CsRbMnI6 (F-43m)

This crystal was modelled from K2MnCl6 (Fm-3m) by replacing Cl by I, then replacing K by Rb, then replacing 50% of the Rb by Cs in an ordered pattern.

How was it computed?
We optimised the atoms and lattice with plane-wave r2SCAN in our DFT code, keeping the symmetry. For comparison we relaxed it with the hybrid HSE06 (VASP) and PBEsol (our DFT code).

Computing times, on virtual CPUs of a shared Intel Xeon server
Method | k-points | One run
r2SCAN (our DFT code) | 4×4×4 | 3 min on 1 CPU
r2SCAN (VASP) | 4×4×4 | not given
PBEsol (our DFT code) | 4×4×4 | 96 s on 1 CPU
r2SCAN+rVV10 (our DFT code) | 4×4×4 | 43 s on 2 CPUs
MS0 (VASP) | 4×4×4 | not given
HSE06 (VASP) | 2×2×2 | not given
HSE06 (our DFT code) | 2×2×2 | 67 s on 2 CPUs
PBEsol+DMFT (w2dynamics) | 6×6×6 | not given
One run is the wall time to compute the 9-atom cell from scratch, at fixed geometry with those k-points, plus any analysis of its bands, orbitals and charges, which differs between methods. Semilocal runs correct the energies, forces and stresses of HSE06 (VASP) and HSE06 (our DFT code) for a coarse k-mesh, and a single run's time leaves them out. DMFT's k-points and times are for primitive cells, which can have fewer atoms, and one run covers its bands and all the iterations of its loop.

The formation energy's elemental references include the I2 molecule and antiferromagnetic fcc Mn. Bulk CsRbMnI6 was computed with parallel spins. At its relaxed geometry under PBEsol, the lower of two antiparallel starts ends within 15 meV per magnetic atom, so the true order is left open.

What does the calculation predict?
Method | Formation energy (eV/atom) | Spin moment per atom (μB) | Volume per atom (Å³) | Bulk modulus (GPa)
r2SCAN | −1.216 | 0.33 | 41.53 | 12
HSE06 | −1.037 | 0.33 | 42.42 | n/a
PBEsol | −1.056 | 0.34 | 38.33 | 13

It has no band gap in r2SCAN. It has none in HSE06 either. MS0 typically makes a semiconductor's gap 0.6 eV too narrow. MS0 in the program VASP disagrees on the band gap, giving 0.37 eV. The hybrid B3PW91 in the program VASP has no result, as its spin state isn't that of the method which corrects for its k-mesh. Dynamical mean-field theory (PBEsol+DMFT in w2dynamics; U = 6.8 eV and J = 0.76 eV on Mn d; a static U of 3 eV on I p) describes the paramagnet at 600 K. Such results depend on U and J, and a gap is typically 0.6 eV off. The paramagnet is an insulator, whose states are 1% Mn d just below the gap and 23% just above. It has a gap of about 0.5 eV and unscreened d moments of up to 3.8 μB.

What is known of its stability?
At 0 K, PBEsol finds no imaginary vibration at the zone centre.

Where are the atoms?
data_CsRbMnI6
_symmetry_space_group_name_H-M 'F-43m'
_symmetry_Int_Tables_number 216
_cell_length_a 11.435
_cell_length_b 11.435
_cell_length_c 11.435
_cell_angle_alpha 90
_cell_angle_beta 90
_cell_angle_gamma 90
loop_
_atom_site_label
_atom_site_fract_x
_atom_site_fract_y
_atom_site_fract_z
I1 0 0 0.2383
Cs1 0.25 0.25 0.75
Rb1 0.25 0.25 0.25
Mn1 0 0 0